Computed properties of InAlGa2P2Bi2 (Amm2)

This crystal was derived from InGa3P2As2 (Amm2; itself made from GaAs by substitution) by replacing As by Bi, then replacing 33.3% of the Ga by Al in an ordered pattern.

The geometry is from r2SCAN (our DFT code, 500 eV cutoff) under symmetry constraints. Values from the hybrid HSE06 (our DFT code) and PBEsol (our DFT code) follow a separate relaxation.

Computing times, on virtual CPUs of a shared AMD EPYC server
Method | k-points | One run
r2SCAN (our DFT code) | 9×6×6 | 1.8 min on 1 CPU
PBEsol (our DFT code) | 9×6×6 | 77 s on 1 CPU
r2SCAN+D4 (VASP) | 9×6×6 | not given
HSE06 (our DFT code) | 9×6×6 | 68 s on 8 CPUs
One run is the wall time to compute the 8-atom cell from scratch, at fixed geometry with those k-points, plus any analysis of its bands, orbitals and charges, which differs between methods.

The formation energy's elemental references include orthorhombic P. HSE06 tends to make a metal's bands too wide and its moments too large, so a GGA is often nearer to measurement. The density of states is a broadened average over interpolated bands, and can be 20% or more from the value at the Fermi level itself.

Property | r2SCAN | HSE06 | PBEsol
Formation energy (eV/atom) | −0.155 | −0.156 | −0.048
Volume per atom (Å³) | 27.10 | 27.06 | 26.82
Bulk modulus (GPa) | n/a | 57 | 55
Density of states within 0.4 eV of E_F (states/eV per atom) | 0.07 | 0.04 | 0.12
Shear modulus (GPa) | n/a | 32 | 26
Debye temperature from elasticity (K) | n/a | 258 | 232

It has no band gap in r2SCAN. It has none in HSE06 either. GAM in the program VASP disagrees on the formation energy, giving 0.155 eV/atom. Local-orbital optB88-vdW in the program CP2K has no result, as it failed a test of convergence.

At 0 K, r2SCAN finds no imaginary vibration at the zone centre.

data_InAlGa2P2Bi2
_symmetry_space_group_name_H-M 'Amm2'
_symmetry_Int_Tables_number 38
_cell_length_a 4.242
_cell_length_b 8.412
_cell_length_c 12.15
_cell_angle_alpha 90
_cell_angle_beta 90
_cell_angle_gamma 90
loop_
_atom_site_label
_atom_site_fract_x
_atom_site_fract_y
_atom_site_fract_z
P1 0.5 0 0.3663
P2 0.5 0 0.8761
Al1 0 0 0.982
Ga1 0.5 0.25 0.2655
Bi1 0 0.2405 0.1302
In1 0 0 0.4841